Relaxed structures: Pb2SnSe2Te

In Pb2SnSe2Te, every Pb atom was replaced by Ge, Cd or Hg. Each began in the structure of Pb2SnSe2Te, and the atoms and the lattice relaxed within its symmetry.

Pb2SnSe2Te (Imm2), relaxed in PBEsol (VASP):
{"group": "Imm2", "cell": {"a": 4.354, "b": 6.196, "c": 13.083}, "sites": [["Pb", "2a", 0, 0, 0.0098], ["Pb", "2a", 0, 0, 0.3358], ["Se", "2b", 0, 0.5, 0.0006], ["Se", "2b", 0, 0.5, 0.6693], ["Sn", "2a", 0, 0, 0.657], ["Te", "2b", 0, 0.5, 0.3275]]}

Hg2SnSe2Te (Imm2), held on the lattice of Pb2SnSe2Te, relaxed in PBEsol (VASP):
{"group": "Imm2", "cell": {"a": 4.352, "b": 6.193, "c": 13.084}, "sites": [["Hg", "2a", 0, 0, 0.0062], ["Hg", "2a", 0, 0, 0.3122], ["Se", "2b", 0, 0.5, 0.0196], ["Se", "2b", 0, 0.5, 0.6583], ["Sn", "2a", 0, 0, 0.6564], ["Te", "2b", 0, 0.5, 0.3474]]}
